Trigonal HfZrNi4 from first principles

This crystal was derived from HfTiFe4 (P-3m1) by replacing Ti by Zr, then replacing Fe by Ni.

r2SCAN: meta-GGA DFT (our DFT code), gave the structure
HSE06: hybrid DFT (our DFT code), relaxed for itself
PBEsol: plane-wave DFT (our DFT code), relaxed for itself
MACE-MPA-0: machine-learned potential, relaxed for itself

Computing times, on virtual CPUs of a shared AMD EPYC server
Method | k-points | One run
r2SCAN (our DFT code) | 7×7×4 | 58 s on 1 CPU
r2SCAN (VASP) | 7×7×4 | not given
PBEsol (our DFT code) | 7×7×4 | 30 s on 1 CPU
OFR2 (VASP) | 7×7×4 | not given
r2SCAN (our DFT code, second run) | 7×7×4 | 37 s on 1 CPU
HISS (our DFT code) | 7×7×4 | 82 s on 8 CPUs
HSE06 (our DFT code) | 7×7×4 | 80 s on 8 CPUs
MACE-MPA-0 | n/a | under 1 s on 1 CPU
PBEsol+DMFT (w2dynamics) | 8×8×4 | not given
One run is the wall time to compute the 12-atom cell from scratch, at fixed geometry with those k-points, plus any analysis of its bands, orbitals and charges, which differs between methods. DMFT's k-points and times are for primitive cells, which can have fewer atoms, and one run covers its bands and all the iterations of its loop.

The properties listed below are for a state with no moment on Ni. HSE06 tends to make a metal's bands too wide and its moments too large, so a GGA is often nearer to measurement. The density of states is a broadened average over interpolated bands, and can be 20% or more from the value at the Fermi level itself.

Formation energy (eV/atom): r2SCAN gives −0.413, HSE06 gives −0.316, PBEsol gives −0.462, MACE-MPA-0 gives −0.445
Volume per atom (Å³): r2SCAN gives 13.61, HSE06 gives 13.64, PBEsol gives 13.40, MACE-MPA-0 gives 13.88
Bulk modulus (GPa): MACE-MPA-0 gives 165
Density of states within 0.4 eV of E_F (states/eV per atom): r2SCAN gives 0.90, HSE06 gives 0.55, PBEsol gives 0.98
Highest phonon at Γ (cm⁻¹): PBEsol gives 342, MACE-MPA-0 gives 294

It has no band gap in r2SCAN. It has none in HISS or HSE06 either. Dynamical mean-field theory (PBEsol+DMFT in w2dynamics; U = 8.5 eV and J = 0.93 eV on Ni d) describes the paramagnet at 600 K. Such results depend on U and J. The paramagnet is a Fermi liquid. It has a mass enhancement of 1.2 and no large unscreened d moment.

At 0 K, PBEsol finds no imaginary vibration at the zone centre.

The crystal is trigonal (P-3m1). Its primitive cell in POSCAR format:
HfZrNi4
1.0
4.8612 0 0
-2.4306 4.2099 0
0 0 7.98
Zr Ni Hf
2 8 2
Direct
0.3333 0.6667 0.4371
0.6667 0.3333 0.5629
0 0 0
0 0 0.5
0.1662 0.8338 0.7521
0.8338 0.1662 0.2479
0.1662 0.3325 0.7521
0.8338 0.6675 0.2479
0.6675 0.8338 0.7521
0.3325 0.1662 0.2479
0.3333 0.6667 0.0598
0.6667 0.3333 0.9402